Relaxed structures: Hf3TiS2Se6

In Hf3TiS2Se6, every Ti atom was replaced by V or Zr. Each began in the structure of Hf3TiS2Se6, and the atoms and the lattice relaxed within its symmetry.

Hf3TiS2Se6 (P3m1), relaxed in rev-vdW-DF2 (VASP):
{"group": "P3m1", "cell": {"a": 3.658, "c": 24.163}, "sites": [["Hf", "1a", 0, 0, 0.2459], ["Hf", "1a", 0, 0, 0.5047], ["Hf", "1a", 0, 0, 0.9978], ["S", "1c", "2/3", "1/3", 0.1876], ["S", "1c", "2/3", "1/3", 0.6926], ["Se", "1b", "1/3", "2/3", 0.0647], ["Se", "1b", "1/3", "2/3", 0.3137], ["Se", "1b", "1/3", "2/3", 0.5715], ["Se", "1b", "1/3", "2/3", 0.8084], ["Se", "1c", "2/3", "1/3", 0.4378], ["Se", "1c", "2/3", "1/3", 0.931], ["Ti", "1a", 0, 0, 0.7444]]}

Hf3ZrS2Se6 (P3m1), relaxed in rev-vdW-DF2 (VASP):
{"group": "P3m1", "cell": {"a": 3.713, "c": 24.32}, "sites": [["Hf", "1a", 0, 0, 0.0011], ["Hf", "1a", 0, 0, 0.2457], ["Hf", "1a", 0, 0, 0.5011], ["S", "1c", "2/3", "1/3", 0.1889], ["S", "1c", "2/3", "1/3", 0.6879], ["Se", "1b", "1/3", "2/3", 0.0665], ["Se", "1b", "1/3", "2/3", 0.3121], ["Se", "1b", "1/3", "2/3", 0.5665], ["Se", "1b", "1/3", "2/3", 0.8133], ["Se", "1c", "2/3", "1/3", 0.4357], ["Se", "1c", "2/3", "1/3", 0.9357], ["Zr", "1a", 0, 0, 0.7456]]}

Hf3ZrS2Se6 (P3m1), held on the lattice of Hf3TiS2Se6, relaxed in r2SCAN+D3(BJ) (VASP):
{"group": "P3m1", "cell": {"a": 3.671, "c": 24.266}, "sites": [["Hf", "1a", 0, 0, 0.0013], ["Hf", "1a", 0, 0, 0.2458], ["Hf", "1a", 0, 0, 0.5011], ["S", "1c", "2/3", "1/3", 0.1888], ["S", "1c", "2/3", "1/3", 0.6875], ["Se", "1b", "1/3", "2/3", 0.0664], ["Se", "1b", "1/3", "2/3", 0.3119], ["Se", "1b", "1/3", "2/3", 0.5663], ["Se", "1b", "1/3", "2/3", 0.8132], ["Se", "1c", "2/3", "1/3", 0.436], ["Se", "1c", "2/3", "1/3", 0.9361], ["Zr", "1a", 0, 0, 0.7457]]}

Hf3ZrS2Se6 (P3m1), held on the lattice of Hf3TiS2Se6, relaxed in rev-vdW-DF2 (VASP):
{"group": "P3m1", "cell": {"a": 3.659, "c": 24.158}, "sites": [["Hf", "1a", 0, 0, 0.0011], ["Hf", "1a", 0, 0, 0.2457], ["Hf", "1a", 0, 0, 0.5012], ["S", "1c", "2/3", "1/3", 0.1875], ["S", "1c", "2/3", "1/3", 0.6864], ["Se", "1b", "1/3", "2/3", 0.0678], ["Se", "1b", "1/3", "2/3", 0.3133], ["Se", "1b", "1/3", "2/3", 0.5678], ["Se", "1b", "1/3", "2/3", 0.8145], ["Se", "1c", "2/3", "1/3", 0.4344], ["Se", "1c", "2/3", "1/3", 0.9344], ["Zr", "1a", 0, 0, 0.7456]]}
